Relaxed structures: Y2PdAuAl4

In Y2PdAuAl4, a fraction x of the Pd atoms was replaced by Zn. Every composition used one cell of 16 atoms with 2 of these sites, and the atoms and the lattice relaxed.

Y2PdAuAl4 (Pm), relaxed in r2SCAN (VASP):
{"group": "Pm", "cell": {"a": 4.358, "b": 6.833, "c": 5.572, "beta": 112.97}, "sites": [["Al", "2c", 0.4366, 0.2994, 0.8733], ["Al", "2c", 0.7115, 0.1931, 0.4229], ["Au", "1b", 0.8661, 0.5, 0.7321], ["Pd", "1a", 0.2828, 0, 0.5655], ["Y", "1a", 0.0002, 0, 0.0009], ["Y", "1b", 0.1515, 0.5, 0.3026]]}

Y2PdAuAl4 (Pm), relaxed in PBEsol (VASP):
{"group": "Pm", "cell": {"a": 4.341, "b": 6.781, "c": 5.532, "beta": 113.05}, "sites": [["Al", "2c", 0.4382, 0.2982, 0.8766], ["Al", "2c", 0.7099, 0.1941, 0.4197], ["Au", "1b", 0.8668, 0.5, 0.7336], ["Pd", "1a", 0.282, 0, 0.5638], ["Y", "1a", 0.9992, 0, 0.9989], ["Y", "1b", 0.1525, 0.5, 0.3047]]}

Y4ZnPdAu2Al8 (Cm), relaxed in PBEsol (VASP):
{"group": "Cm", "cell": {"a": 8.723, "b": 13.496, "c": 5.547, "beta": 113.24}, "sites": [["Al", "4b", 0.1403, 0.4018, 0.5884], ["Al", "4b", 0.1553, 0.0978, 0.5918], ["Al", "4b", 0.2755, 0.3455, 0.1042], ["Al", "4b", 0.2793, 0.1459, 0.1174], ["Au", "4b", 0.0665, 0.2496, 0.2664], ["Pd", "2a", 0.3598, 0, 0.4386], ["Y", "2a", 0.0078, 0.5, 0.0085], ["Y", "2a", 0.4955, 0.5, 0.0097], ["Y", "4b", 0.4231, 0.2542, 0.6911], ["Zn", "2a", 0.3601, 0.5, 0.4379]]}

Y2ZnAuAl4 (Pm), relaxed in r2SCAN (VASP):
{"group": "Pm", "cell": {"a": 4.381, "b": 6.776, "c": 5.606, "beta": 112.93}, "sites": [["Al", "2c", 0.4507, 0.3052, 0.9014], ["Al", "2c", 0.7016, 0.1959, 0.4027], ["Au", "1b", 0.8653, 0.5, 0.7306], ["Y", "1a", 0.9906, 0, 0.9817], ["Y", "1b", 0.1561, 0.5, 0.3115], ["Zn", "1a", 0.2801, 0, 0.5615]]}

Y2ZnAuAl4 (Pm), relaxed in PBEsol (VASP):
{"group": "Pm", "cell": {"a": 4.357, "b": 6.733, "c": 5.574, "beta": 112.94}, "sites": [["Al", "2c", 0.4498, 0.3035, 0.9], ["Al", "2c", 0.702, 0.1969, 0.4034], ["Au", "1b", 0.8663, 0.5, 0.7331], ["Y", "1a", 0.9907, 0, 0.9818], ["Y", "1b", 0.1565, 0.5, 0.3123], ["Zn", "1a", 0.2795, 0, 0.5594]]}
